Relaxed structures: PtCu3

In PtCu3, every Pt atom was replaced by Co, Ni or Ru. Each began in the structure of PtCu3, and the atoms and the lattice relaxed within its symmetry.

NiCu3 (Pmmm), held on the lattice of PtCu3, relaxed in PBE (Quantum ESPRESSO):
{"group": "Pmmm", "cell": {"a": 2.72, "b": 3.585, "c": 5.304}, "sites": [["Cu", "1c", 0, 0, 0.5], ["Cu", "2t", 0.5, 0.5, 0.2442], ["Ni", "1a", 0, 0, 0]]}
